Relaxed structures: Pb2MnWO6

In Pb2MnWO6, every Mn atom was replaced by Cr, Fe, Cu or Zn. Each began in the structure of Pb2MnWO6, and the atoms and the lattice relaxed within its symmetry.

Pb2MnWO6 (Fm-3m), spin-polarized, unstable to distortion according to a learned potential, relaxed in PBEsol (VASP):
{"group": "Fm-3m", "cell": {"a": 7.987}, "sites": [["Mn", "4a", 0, 0, 0], ["O", "24e", 0, 0, 0.2578], ["Pb", "8c", 0.25, 0.25, 0.25], ["W", "4b", 0, 0, 0.5]]}

Pb2CrWO6 (Fm-3m), spin-polarized, unstable to distortion according to a learned potential, relaxed in PBEsol (VASP):
{"group": "Fm-3m", "cell": {"a": 7.846}, "sites": [["Cr", "4a", 0, 0, 0], ["O", "24e", 0, 0, 0.2503], ["Pb", "8c", 0.25, 0.25, 0.25], ["W", "4b", 0, 0, 0.5]]}

Pb2FeWO6 (Fm-3m), spin-polarized, unstable to distortion according to a learned potential, relaxed in r2SCAN (VASP):
{"group": "Fm-3m", "cell": {"a": 7.983}, "sites": [["Fe", "4a", 0, 0, 0], ["O", "24e", 0, 0, 0.2568], ["Pb", "8c", 0.25, 0.25, 0.25], ["W", "4b", 0, 0, 0.5]]}

Pb2FeWO6 (Fm-3m), spin-polarized, unstable to distortion according to a learned potential, relaxed in PBEsol (VASP):
{"group": "Fm-3m", "cell": {"a": 7.948}, "sites": [["Fe", "4a", 0, 0, 0], ["O", "24e", 0, 0, 0.2564], ["Pb", "8c", 0.25, 0.25, 0.25], ["W", "4b", 0, 0, 0.5]]}

Pb2CuWO6 (Fm-3m), spin-polarized, unstable to distortion according to a learned potential, relaxed in r2SCAN (VASP):
{"group": "Fm-3m", "cell": {"a": 7.978}, "sites": [["Cu", "4a", 0, 0, 0], ["O", "24e", 0, 0, 0.2587], ["Pb", "8c", 0.25, 0.25, 0.25], ["W", "4b", 0, 0, 0.5]]}

Pb2CuWO6 (Fm-3m), spin-polarized, unstable to distortion according to a learned potential, relaxed in PBEsol (VASP):
{"group": "Fm-3m", "cell": {"a": 7.939}, "sites": [["Cu", "4a", 0, 0, 0], ["O", "24e", 0, 0, 0.2577], ["Pb", "8c", 0.25, 0.25, 0.25], ["W", "4b", 0, 0, 0.5]]}

Pb2CuWO6 (Fm-3m), held on the lattice of Pb2MnWO6, spin-polarized, relaxed in r2SCAN (VASP):
{"group": "Fm-3m", "cell": {"a": 8.094}, "sites": [["Cu", "4a", 0, 0, 0], ["O", "24e", 0, 0, 0.2606], ["Pb", "8c", 0.25, 0.25, 0.25], ["W", "4b", 0, 0, 0.5]]}

Pb2CuWO6 (Fm-3m), held on the lattice of Pb2MnWO6, spin-polarized, relaxed in PBEsol (VASP):
{"group": "Fm-3m", "cell": {"a": 7.987}, "sites": [["Cu", "4a", 0, 0, 0], ["O", "24e", 0, 0, 0.2585], ["Pb", "8c", 0.25, 0.25, 0.25], ["W", "4b", 0, 0, 0.5]]}
